Relaxed structures: WN

Films of WN with (11-20) faces were cut to different thicknesses. Each has the bulk's composition, and bare surfaces. The in-plane lattice was held at the bulk's, and all atoms relaxed.

The (11-20) surface of WN (P-6m2), 4.3 Å film, relaxed in PBE (Quantum ESPRESSO):
6
Lattice="2.9121 0 0 0 4.9619 0 0 0 15.8647" pbc="T T F"
N 0 4.086 6.579
W 1.456 2.593 6.653
N 0 1.572 7.932
W 1.456 4.918 7.932
W 1.456 2.593 9.212
N 0 4.086 9.286
